Relaxed structures: BaMnP2O7

One point defect at a time was put into BaMnP2O7: P vacancy (site 1 of 2); P-on-Mn antisite. The perfect cell has 44 atoms. Its lattice was held, and the atoms relaxed.

BaMnP2O7 (P-1), spin-polarized, relaxed in HSE06:
{"group": "P-1", "cell": {"a": 5.463, "b": 7.374, "c": 7.624, "alpha": 102.81, "beta": 91.09, "gamma": 93.84}, "sites": [["Ba", "2i", 0.2155, 0.2765, 0.4372], ["Mn", "2i", 0.2003, 0.1191, 0.8974], ["O", "2i", 0.0769, 0.8898, 0.3037], ["O", "2i", 0.0998, 0.8332, 0.9016], ["O", "2i", 0.2218, 0.5101, 0.761], ["O", "2i", 0.2678, 0.6298, 0.0923], ["O", "2i", 0.2833, 0.6468, 0.4253], ["O", "2i", 0.4532, 0.2284, 0.1091], ["O", "2i", 0.462, 0.1186, 0.6999], ["P", "2i", 0.2876, 0.6839, 0.8993], ["P", "2i", 0.2937, 0.7668, 0.2888]]}

BaMnP2O7 (P-1), spin-polarized, relaxed in PBEsol:
{"group": "P-1", "cell": {"a": 5.418, "b": 7.295, "c": 7.555, "alpha": 102.6, "beta": 91.54, "gamma": 93.84}, "sites": [["Ba", "2i", 0.212, 0.2747, 0.4348], ["Mn", "2i", 0.2017, 0.1181, 0.8968], ["O", "2i", 0.0723, 0.8902, 0.3052], ["O", "2i", 0.0973, 0.8337, 0.9012], ["O", "2i", 0.2172, 0.5042, 0.7587], ["O", "2i", 0.2684, 0.6243, 0.0944], ["O", "2i", 0.2881, 0.6474, 0.4329], ["O", "2i", 0.4491, 0.2303, 0.1095], ["O", "2i", 0.4593, 0.113, 0.6978], ["P", "2i", 0.2872, 0.6807, 0.8987], ["P", "2i", 0.2948, 0.7673, 0.2919]]}

BaMnP2O7 (P-1), spin-polarized, relaxed in r2SCAN:
{"group": "P-1", "cell": {"a": 5.454, "b": 7.253, "c": 7.601, "alpha": 102.5, "beta": 90.97, "gamma": 93.67}, "sites": [["Ba", "2i", 0.2183, 0.2727, 0.434], ["Mn", "2i", 0.2044, 0.1201, 0.8971], ["O", "2i", 0.0679, 0.8894, 0.3048], ["O", "2i", 0.0962, 0.8298, 0.9019], ["O", "2i", 0.2238, 0.4999, 0.7654], ["O", "2i", 0.2672, 0.6253, 0.0969], ["O", "2i", 0.2832, 0.6487, 0.4319], ["O", "2i", 0.455, 0.2302, 0.1073], ["O", "2i", 0.4697, 0.1104, 0.699], ["P", "2i", 0.2862, 0.6787, 0.9014], ["P", "2i", 0.2897, 0.768, 0.2918]]}

BaMnP2O7 (P-1), spin-polarized, relaxed in r2SCAN+rVV10:
{"group": "P-1", "cell": {"a": 5.449, "b": 7.112, "c": 7.554, "alpha": 102.18, "beta": 90.48, "gamma": 93.5}, "sites": [["Ba", "2i", 0.2247, 0.2697, 0.4318], ["Mn", "2i", 0.2089, 0.1221, 0.8963], ["O", "2i", 0.0594, 0.8907, 0.3067], ["O", "2i", 0.0908, 0.824, 0.9009], ["O", "2i", 0.2301, 0.4873, 0.7717], ["O", "2i", 0.2655, 0.6215, 0.1024], ["O", "2i", 0.2782, 0.6506, 0.4395], ["O", "2i", 0.459, 0.2305, 0.1054], ["O", "2i", 0.4787, 0.1036, 0.6969], ["P", "2i", 0.2839, 0.7695, 0.2957], ["P", "2i", 0.2844, 0.6732, 0.9041]]}

A neutral P vacancy (site 1 of 2) in BaMnP2O7 (P-1), 44-atom cell, spin-polarized, relaxed in HSE06:
43
Lattice="-4.9793 -7.3508 0.0194 5.3157 -1.6915 7.4344 -0.6317 5.6748 7.4146" pbc="T T T"
Mn -0.896 -1.128 0.612
O 0.566 -1.176 1.929
Ba -4.201 -5.947 3.192
O -3.808 -3.175 3.165
Ba -1.096 -2.928 4.271
O -1.78 -5.478 4.471
P -1.435 -6.708 5.266
O -3.075 -0.529 5.271
O -0.589 -0.413 5.259
O 2.33 -0.348 5.347
P -1.893 0.434 5.321
O 1.302 -4.689 5.561
O 0.776 1.487 6.091
Mn 0.895 -0.074 6.529
O -0.353 4.752 6.645
P 1.57 -3.779 6.7
O 2.97 -3.15 6.707
O -1.952 1.179 6.742
O -1.135 -6.23 6.777
O -2.267 -2.726 6.784
O 0.453 -2.706 6.842
Mn -3.736 -1.708 6.81
O -0.626 -0.492 8.019
O 2.085 -0.171 7.98
O 1.478 -4.617 8.082
P 3.524 0.402 8.146
Mn -1.085 -2.746 8.161
O -3.138 -0.433 8.238
P -1.871 0.432 8.157
O 4.477 -0.768 8.337
O 0.97 2.299 8.601
O -1.749 1.41 9.263
O 3.687 1.384 9.259
O -2.49 -3.114 9.426
P 1.597 -3.852 9.49
O 2.947 -3.123 9.473
O 0.365 -2.913 9.527
P 1.107 3.441 9.527
Ba 0.868 0.08 10.468
O 1.041 2.971 10.989
O 3.403 -0.19 11.704
Ba 3.667 2.987 11.668
O -0.886 -1.781 12.14

A neutral P vacancy (site 1 of 2) in BaMnP2O7 (P-1), 44-atom cell, spin-polarized, relaxed in PBEsol:
43
Lattice="-4.9387 -7.2719 0.0289 5.242 -1.6625 7.3484 -0.6549 5.6235 7.362" pbc="T T T"
Mn -0.878 -1.113 0.631
O 0.534 -1.168 1.97
Ba -4.191 -5.902 3.186
O -3.784 -3.145 3.191
Ba -1.074 -2.919 4.24
O -1.805 -5.445 4.371
P -1.444 -6.655 5.212
O -3.137 -0.488 5.224
O -0.639 -0.444 5.192
O 2.311 -0.431 5.286
P -1.917 0.453 5.267
O 1.172 -4.6 5.491
O 0.765 1.407 6.016
Mn 0.858 -0.175 6.464
P 1.525 -3.694 6.626
O 2.964 -3.135 6.614
O -0.343 4.699 6.612
O -1.19 -6.105 6.719
O -2.268 -2.668 6.716
Mn -3.741 -1.661 6.721
O -1.965 1.229 6.683
O 0.47 -2.54 6.783
O 2.03 -0.215 7.932
O 1.398 -4.547 8.01
O -0.657 -0.482 7.955
Mn -1.106 -2.641 8.103
P 3.459 0.415 8.081
P -1.903 0.466 8.102
O 4.456 -0.741 8.243
O -3.187 -0.39 8.18
O 0.935 2.301 8.428
O -1.751 1.443 9.219
O 3.617 1.395 9.211
P 1.548 -3.779 9.428
O 2.91 -3.051 9.406
O -2.488 -3.045 9.37
P 1.076 3.393 9.425
O 0.321 -2.816 9.485
Ba 0.796 0.059 10.376
O 1.03 2.852 10.878
Ba 3.624 2.952 11.546
O 3.311 -0.138 11.552
O -0.875 -1.76 12.071

A neutral P vacancy (site 1 of 2) in BaMnP2O7 (P-1), 44-atom cell, spin-polarized, relaxed in r2SCAN:
43
Lattice="-4.9853 -7.2413 0.002 5.3148 -1.6438 7.4274 -0.608 5.5911 7.4081" pbc="T T T"
Mn -0.907 -1.122 0.652
O 0.498 -1.182 2.02
Ba -4.132 -5.889 3.15
O -3.823 -3.122 3.197
Ba -1.074 -2.89 4.25
O -1.677 -5.482 4.353
O -3.065 -0.471 5.216
O -0.573 -0.411 5.231
P -1.382 -6.66 5.25
O 2.388 -0.42 5.339
P -1.854 0.468 5.28
O 1.271 -4.624 5.585
O 0.859 1.451 6.047
Mn 0.926 -0.124 6.511
O -1.17 -6.076 6.739
P 1.564 -3.698 6.709
O 2.981 -3.105 6.713
Mn -3.756 -1.645 6.711
O -1.913 1.232 6.688
O -0.312 4.642 6.684
O -2.277 -2.669 6.75
O 0.481 -2.581 6.839
O -0.635 -0.449 8.011
O 2.101 -0.177 7.987
O 1.447 -4.525 8.104
P 3.526 0.444 8.14
P -1.876 0.494 8.117
Mn -1.121 -2.657 8.154
O -3.154 -0.358 8.176
O 4.511 -0.705 8.323
O 0.984 2.312 8.494
O -1.767 1.498 9.204
O 3.68 1.452 9.233
O -2.529 -3.002 9.436
P 1.565 -3.75 9.511
O 2.9 -2.989 9.495
O 0.322 -2.821 9.548
P 1.106 3.376 9.508
Ba 0.851 -0.035 10.492
O 1.063 2.817 10.946
O 3.455 -0.114 11.645
Ba 3.679 2.854 11.664
O -0.77 -1.832 12.228

A neutral P vacancy (site 1 of 2) in BaMnP2O7 (P-1), 44-atom cell, spin-polarized, relaxed in r2SCAN+rVV10:
43
Lattice="-4.9959 -7.1125 -0.0345 5.3426 -1.5885 7.4166 -0.5599 5.495 7.381" pbc="T T T"
Mn -0.939 -1.118 0.673
O 0.435 -1.185 2.062
Ba -4.043 -5.811 3.085
O -3.838 -3.066 3.216
O -1.525 -5.431 4.214
Ba -1.092 -2.821 4.23
O -2.99 -0.468 5.141
P -1.299 -6.555 5.201
O -0.495 -0.379 5.188
P -1.788 0.481 5.205
O 2.452 -0.404 5.314
O 1.341 -4.608 5.59
O 0.938 1.492 6.002
Mn 0.984 -0.08 6.487
Mn -3.772 -1.596 6.617
O -1.86 1.273 6.592
O -1.149 -5.887 6.657
P 1.578 -3.654 6.703
O 2.977 -3.017 6.723
O -2.301 -2.644 6.707
O -0.27 4.49 6.696
O 0.464 -2.565 6.807
O -0.59 -0.385 7.952
O 2.169 -0.149 7.951
P -1.839 0.552 8.032
O 1.467 -4.461 8.11
Mn -1.145 -2.629 8.111
O -3.111 -0.306 8.083
P 3.582 0.507 8.104
O 4.585 -0.626 8.292
O 1.013 2.226 8.526
O -1.273 -5.565 9.133
O -1.764 1.588 9.095
O -2.559 -2.899 9.402
P 1.558 -3.656 9.501
O 2.866 -2.851 9.485
O 0.291 -2.757 9.515
P 1.116 3.31 9.523
Ba 0.897 -0.054 10.443
O 1.087 2.767 10.966
O 3.549 -0.073 11.532
Ba 3.714 2.761 11.664
O -0.626 -1.859 12.264

A neutral P-on-Mn antisite in BaMnP2O7 (P-1), 44-atom cell, spin-polarized, relaxed in HSE06:
44
Lattice="-4.9793 -7.3508 0.0194 5.3157 -1.6915 7.4344 -0.6317 5.6748 7.4146" pbc="T T T"
Mn -1.111 -1.711 0.751
O 0.415 -1.366 2.211
Ba -4.07 -6.053 3.21
O -3.877 -3.287 3.226
O -1.336 -5.728 4.264
Ba -1.203 -2.891 4.251
O -0.564 -0.375 4.894
O -3.066 -0.348 5.17
P -1.779 0.473 5.195
P -1.228 -6.739 5.35
O 2.412 -0.237 5.445
O -3.935 -4.8 5.613
O 1.368 -5.174 5.746
O 2.784 -3.281 6.63
O 0.222 -3.114 6.634
P 1.442 -4.024 6.699
P -3.879 -3.782 6.69
O -2.632 -2.905 6.699
Mn -4.477 -0.728 6.675
P 1.296 -0.282 6.734
O -1.624 1.081 6.671
O -0.141 4.504 6.682
O -1.167 -6.027 6.774
O 2.364 -0.208 8.05
O 1.064 2.794 8.085
O -0.142 -7.874 8.165
O 1.396 -4.657 8.194
Mn -1.184 -2.563 8.193
O -3.282 -0.032 8.225
P 3.764 0.532 8.152
P -1.893 0.59 8.175
O -0.861 -0.478 8.535
O -1.741 1.866 8.968
O -1.2 -5.852 9.279
P 1.449 -3.901 9.603
O 2.721 -3.061 9.642
P 1.048 3.455 9.562
O -2.674 -3.05 9.719
O 0.215 -3.005 9.708
O 1.015 2.316 10.555
Ba 0.905 -0.44 10.697
O 3.473 -0.027 11.694
Ba 3.639 2.683 11.655
O -0.72 -2.04 12.622

A neutral P-on-Mn antisite in BaMnP2O7 (P-1), 44-atom cell, spin-polarized, relaxed in PBEsol:
44
Lattice="-4.9387 -7.2719 0.0289 5.242 -1.6625 7.3484 -0.6549 5.6235 7.362" pbc="T T T"
Mn -1.1 -1.618 0.758
O 0.396 -1.331 2.206
Ba -4.067 -5.974 3.167
O -3.811 -3.245 3.262
O -1.377 -5.639 4.181
Ba -1.181 -2.857 4.211
O -0.54 -0.366 4.883
O -3.065 -0.378 5.14
P -1.785 0.477 5.153
P -1.271 -6.659 5.277
O 2.329 -0.252 5.363
O -3.982 -4.793 5.556
O 1.333 -5.133 5.667
P 1.421 -3.976 6.628
P -3.871 -3.762 6.632
O 2.776 -3.23 6.555
O 0.2 -3.045 6.574
O -2.586 -2.921 6.627
Mn -4.48 -0.704 6.621
O -1.651 1.143 6.617
O -0.155 4.49 6.627
O -1.203 -5.931 6.708
P 1.173 -0.252 6.661
O 2.26 -0.176 8.014
O 1.019 2.729 8.03
O -0.197 -7.855 8.054
O 1.376 -4.626 8.127
Mn -1.201 -2.522 8.112
P 3.692 0.517 8.077
P -1.92 0.62 8.121
O -3.316 -0.016 8.165
O -0.874 -0.466 8.455
O -1.757 1.892 8.938
O -1.143 -5.788 9.227
P 1.417 -3.837 9.531
P 1.015 3.429 9.501
O -2.658 -2.986 9.647
O 0.153 -2.961 9.632
O 2.677 -2.955 9.559
O 0.986 2.294 10.517
Ba 0.843 -0.437 10.591
O 3.384 -0.016 11.527
Ba 3.589 2.674 11.553
O -0.763 -2.007 12.489

A neutral P-on-Mn antisite in BaMnP2O7 (P-1), 44-atom cell, spin-polarized, relaxed in r2SCAN:
44
Lattice="-4.9853 -7.2413 0.002 5.3148 -1.6438 7.4274 -0.608 5.5911 7.4081" pbc="T T T"
Mn -1.133 -1.616 0.744
O 0.37 -1.328 2.212
Ba -4.029 -5.976 3.17
O -3.863 -3.229 3.251
O -1.33 -5.627 4.209
Ba -1.219 -2.838 4.242
O -0.492 -0.362 4.901
O -2.996 -0.386 5.147
P -1.728 0.471 5.175
P -1.225 -6.627 5.31
O 2.433 -0.259 5.422
O -3.925 -4.764 5.604
O 1.405 -5.181 5.776
O 2.767 -3.219 6.62
O 0.199 -3.116 6.611
Mn -4.443 -0.676 6.636
O -1.597 1.116 6.643
O -1.181 -5.892 6.727
P 1.441 -3.997 6.697
P -3.88 -3.739 6.678
O -2.631 -2.859 6.693
P 1.303 -0.301 6.721
O -0.136 4.442 6.68
O 2.374 -0.19 8.049
O -0.136 -7.725 8.134
P -1.866 0.611 8.148
P 3.768 0.569 8.138
O 1.069 2.732 8.102
O 1.402 -4.606 8.207
Mn -1.198 -2.53 8.169
O -3.251 -0.026 8.188
O -0.827 -0.456 8.506
O -1.729 1.884 8.952
O -1.209 -5.681 9.231
P 1.436 -3.815 9.599
O 2.681 -2.928 9.621
P 1.039 3.422 9.571
O 0.174 -2.951 9.692
O -2.704 -2.943 9.706
Ba 0.946 -0.439 10.648
O 1.013 2.295 10.583
O 3.51 -0.002 11.64
Ba 3.648 2.68 11.662
O -0.677 -1.999 12.587

A neutral P-on-Mn antisite in BaMnP2O7 (P-1), 44-atom cell, spin-polarized, relaxed in r2SCAN+rVV10:
44
Lattice="-4.9959 -7.1125 -0.0345 5.3426 -1.5885 7.4166 -0.5599 5.495 7.381" pbc="T T T"
Mn -1.137 -1.508 0.724
O 0.341 -1.277 2.215
Ba -3.986 -5.867 3.109
O -3.858 -3.153 3.264
O -1.318 -5.509 4.129
Ba -1.221 -2.772 4.212
O -0.401 -0.349 4.892
O -2.902 -0.42 5.093
P -1.656 0.467 5.133
P -1.221 -6.498 5.242
O 2.465 -0.276 5.392
O -3.911 -4.71 5.565
O -1.188 -5.743 6.647
P -3.857 -3.675 6.63
O 2.783 -3.176 6.589
O 0.218 -3.121 6.554
O -2.589 -2.826 6.648
O -1.55 1.137 6.59
P 1.473 -3.974 6.686
P 1.326 -0.322 6.695
O -0.087 4.393 6.659
O 2.408 -0.176 8.025
O -0.114 -7.529 8.092
Mn -1.18 -2.499 8.119
O -3.18 -0.036 8.131
P -1.806 0.624 8.097
P 3.78 0.616 8.109
O 1.092 2.673 8.099
O 1.432 -4.538 8.212
O -0.754 -0.429 8.452
O -1.692 1.895 8.905
O -1.231 -5.474 9.138
P 1.458 -3.71 9.578
O 2.684 -2.796 9.579
P 1.061 3.38 9.557
O 0.182 -2.867 9.651
O -2.701 -2.844 9.657
Ba 1.023 -0.421 10.587
O 1.036 2.268 10.588
O 3.597 0.027 11.562
Ba 3.695 2.67 11.643
O -0.611 -1.951 12.503
O 0.909 0.285 13.206
Mn 0.943 -2.141 13.976
